Relaxed structures: AuAgCuZn

In AuAgCuZn, every Ag atom was replaced by Mg, Rh or Cd. Each began in the structure of AuAgCuZn, and the atoms and the lattice relaxed within its symmetry.

AuAgCuZn (F-43m), relaxed in PBEsol (our DFT code):
{"group": "F-43m", "cell": {"a": 6.157}, "sites": [["Ag", "4c", 0.25, 0.25, 0.25], ["Au", "4d", 0.25, 0.25, 0.75], ["Cu", "4a", 0, 0, 0], ["Zn", "4b", 0, 0, 0.5]]}

AuAgCuZn (F-43m), relaxed in WC (Quantum ESPRESSO):
{"group": "F-43m", "cell": {"a": 6.164}, "sites": [["Ag", "4c", 0.25, 0.25, 0.25], ["Au", "4d", 0.25, 0.25, 0.75], ["Cu", "4a", 0, 0, 0], ["Zn", "4b", 0, 0, 0.5]]}

AuAgCuZn (F-43m), relaxed in MS2 (GPAW):
{"group": "F-43m", "cell": {"a": 6.16}, "sites": [["Ag", "4c", 0.25, 0.25, 0.25], ["Au", "4d", 0.25, 0.25, 0.75], ["Cu", "4a", 0, 0, 0], ["Zn", "4b", 0, 0, 0.5]]}

AuAgCuZn (F-43m), relaxed in LDA (SIESTA):
{"group": "F-43m", "cell": {"a": 6.094}, "sites": [["Ag", "4c", 0.25, 0.25, 0.25], ["Au", "4d", 0.25, 0.25, 0.75], ["Cu", "4a", 0, 0, 0], ["Zn", "4b", 0, 0, 0.5]]}

AuMgCuZn (F-43m), unstable to distortion according to a learned potential, relaxed in PBEsol (our DFT code):
{"group": "F-43m", "cell": {"a": 6.188}, "sites": [["Au", "4d", 0.25, 0.25, 0.75], ["Cu", "4a", 0, 0, 0], ["Mg", "4c", 0.25, 0.25, 0.25], ["Zn", "4b", 0, 0, 0.5]]}

AuMgCuZn (F-43m), unstable to distortion according to a learned potential, relaxed in WC (Quantum ESPRESSO):
{"group": "F-43m", "cell": {"a": 6.189}, "sites": [["Au", "4d", 0.25, 0.25, 0.75], ["Cu", "4a", 0, 0, 0], ["Mg", "4c", 0.25, 0.25, 0.25], ["Zn", "4b", 0, 0, 0.5]]}

AuMgCuZn (F-43m), unstable to distortion according to a learned potential, relaxed in MS2 (GPAW):
{"group": "F-43m", "cell": {"a": 6.189}, "sites": [["Au", "4d", 0.25, 0.25, 0.75], ["Cu", "4a", 0, 0, 0], ["Mg", "4c", 0.25, 0.25, 0.25], ["Zn", "4b", 0, 0, 0.5]]}

AuMgCuZn (F-43m), unstable to distortion according to a learned potential, relaxed in LDA (SIESTA):
{"group": "F-43m", "cell": {"a": 6.108}, "sites": [["Au", "4d", 0.25, 0.25, 0.75], ["Cu", "4a", 0, 0, 0], ["Mg", "4c", 0.25, 0.25, 0.25], ["Zn", "4b", 0, 0, 0.5]]}

AuRhCuZn (F-43m), relaxed in WC (Quantum ESPRESSO):
{"group": "F-43m", "cell": {"a": 6.025}, "sites": [["Au", "4d", 0.25, 0.25, 0.75], ["Cu", "4a", 0, 0, 0], ["Rh", "4c", 0.25, 0.25, 0.25], ["Zn", "4b", 0, 0, 0.5]]}

AuRhCuZn (F-43m), relaxed in MS2 (GPAW):
{"group": "F-43m", "cell": {"a": 6.028}, "sites": [["Au", "4d", 0.25, 0.25, 0.75], ["Cu", "4a", 0, 0, 0], ["Rh", "4c", 0.25, 0.25, 0.25], ["Zn", "4b", 0, 0, 0.5]]}

AuRhCuZn (F-43m), relaxed in LDA (SIESTA):
{"group": "F-43m", "cell": {"a": 5.964}, "sites": [["Au", "4d", 0.25, 0.25, 0.75], ["Cu", "4a", 0, 0, 0], ["Rh", "4c", 0.25, 0.25, 0.25], ["Zn", "4b", 0, 0, 0.5]]}

AuCdCuZn (F-43m), unstable to distortion according to a learned potential, relaxed in PBEsol (our DFT code):
{"group": "F-43m", "cell": {"a": 6.251}, "sites": [["Au", "4d", 0.25, 0.25, 0.75], ["Cd", "4c", 0.25, 0.25, 0.25], ["Cu", "4a", 0, 0, 0], ["Zn", "4b", 0, 0, 0.5]]}

AuCdCuZn (F-43m), unstable to distortion according to a learned potential, relaxed in WC (Quantum ESPRESSO):
{"group": "F-43m", "cell": {"a": 6.254}, "sites": [["Au", "4d", 0.25, 0.25, 0.75], ["Cd", "4c", 0.25, 0.25, 0.25], ["Cu", "4a", 0, 0, 0], ["Zn", "4b", 0, 0, 0.5]]}

AuCdCuZn (F-43m), unstable to distortion according to a learned potential, relaxed in MS2 (GPAW):
{"group": "F-43m", "cell": {"a": 6.246}, "sites": [["Au", "4d", 0.25, 0.25, 0.75], ["Cd", "4c", 0.25, 0.25, 0.25], ["Cu", "4a", 0, 0, 0], ["Zn", "4b", 0, 0, 0.5]]}

AuCdCuZn (F-43m), unstable to distortion according to a learned potential, relaxed in LDA (SIESTA):
{"group": "F-43m", "cell": {"a": 6.175}, "sites": [["Au", "4d", 0.25, 0.25, 0.75], ["Cd", "4c", 0.25, 0.25, 0.25], ["Cu", "4a", 0, 0, 0], ["Zn", "4b", 0, 0, 0.5]]}

AuMgCuZn (F-43m), held on the lattice of AuAgCuZn, relaxed in r2SCAN (our DFT code):
{"group": "F-43m", "cell": {"a": 6.202}, "sites": [["Au", "4d", 0.25, 0.25, 0.75], ["Cu", "4a", 0, 0, 0], ["Mg", "4c", 0.25, 0.25, 0.25], ["Zn", "4b", 0, 0, 0.5]]}

AuMgCuZn (F-43m), held on the lattice of AuAgCuZn, relaxed in PBEsol (our DFT code):
{"group": "F-43m", "cell": {"a": 6.157}, "sites": [["Au", "4d", 0.25, 0.25, 0.75], ["Cu", "4a", 0, 0, 0], ["Mg", "4c", 0.25, 0.25, 0.25], ["Zn", "4b", 0, 0, 0.5]]}

AuMgCuZn (F-43m), held on the lattice of AuAgCuZn, relaxed in WC (Quantum ESPRESSO):
{"group": "F-43m", "cell": {"a": 6.164}, "sites": [["Au", "4d", 0.25, 0.25, 0.75], ["Cu", "4a", 0, 0, 0], ["Mg", "4c", 0.25, 0.25, 0.25], ["Zn", "4b", 0, 0, 0.5]]}

AuMgCuZn (F-43m), held on the lattice of AuAgCuZn, relaxed in MS2 (GPAW):
{"group": "F-43m", "cell": {"a": 6.16}, "sites": [["Au", "4d", 0.25, 0.25, 0.75], ["Cu", "4a", 0, 0, 0], ["Mg", "4c", 0.25, 0.25, 0.25], ["Zn", "4b", 0, 0, 0.5]]}

AuMgCuZn (F-43m), held on the lattice of AuAgCuZn, relaxed in LDA (SIESTA):
{"group": "F-43m", "cell": {"a": 6.094}, "sites": [["Au", "4d", 0.25, 0.25, 0.75], ["Cu", "4a", 0, 0, 0], ["Mg", "4c", 0.25, 0.25, 0.25], ["Zn", "4b", 0, 0, 0.5]]}
